SrCoCuGe2 (I-4m2)

This crystal was derived from SrPdCuGe2 (I-4m2) by replacing Pd by Co.

VASP relaxed the cell in r2SCAN, with PBE PAW potentials (Co, Cu, Ge_d, Sr_sv), a 500 eV cutoff, Gaussian smearing of 0.1 eV. A copy was also relaxed with PBEsol (GPAW) and the machine-learned potential MACE-MPA-0.

Computing times, on virtual CPUs of a shared Intel Xeon server
Method | k-points | One run
r2SCAN (VASP) | 9×9×9 | not given
r2SCAN (GPAW) | 9×9×9 | 7.3 min on 8 CPUs
PBEsol (GPAW) | 9×9×9 | 3 min on 6 CPUs
MACE-MPA-0 | n/a | under 1 s on 1 CPU
PBEsol+DMFT (w2dynamics) | 10×10×10 | not given
One run is the wall time to compute the 5-atom cell from scratch, at fixed geometry with those k-points, plus any analysis of its bands, orbitals and charges, which differs between methods. DMFT's k-points and times are for primitive cells, which can have fewer atoms, and one run covers its bands and all the iterations of its loop.

r2SCAN tends to overstate a metal's moments. The density of states is a broadened average over interpolated bands, and can be 20% or more from the value at the Fermi level itself. Bulk SrCoCuGe2 was computed with parallel spins. At its relaxed geometry under PBEsol, one antiparallel start ends within 15 meV per magnetic atom, so the true order is left open. That test may not hold for r2SCAN, which finds much larger moments.

The crystal is tetragonal (I-4m2). Its primitive cell in extended XYZ format, in Å:
5
Lattice="0 -4.1867 0 -4.1867 0 0 2.0934 -2.0934 -5.1978" pbc="T T T"
Cu -2.093 -4.187 -2.599
Ge -2.093 -2.093 -1.371
Ge 0 -4.187 -3.827
Sr 0 0 0
Co 0 -2.093 -2.599

At 0 K, MACE-MPA-0 finds no imaginary vibration in a supercell of 40 atoms.

Property | Method and value
Formation energy (eV/atom) | r2SCAN gives −0.365, PBEsol gives −0.364, MACE-MPA-0 gives −0.343
Spin moment per atom (μB) | r2SCAN gives 0.34, PBEsol gives 0.11
Volume per atom (Å³) | r2SCAN gives 18.22, PBEsol gives 17.62, MACE-MPA-0 gives 18.46
Bulk modulus (GPa) | MACE-MPA-0 gives 64
Density of states at E_F (states/eV per atom) | r2SCAN gives 0.39, PBEsol gives 0.70

It has no band gap in r2SCAN. OFR2 in the program VASP has no result, as it failed a test of convergence. Dynamical mean-field theory (PBEsol+DMFT in w2dynamics; U = 7.3 eV and J = 0.88 eV on Co d) describes the paramagnet at 600 K. Such results depend on U and J. The paramagnet is a Fermi liquid. It has a mass enhancement of 1.8 and no large unscreened d moment.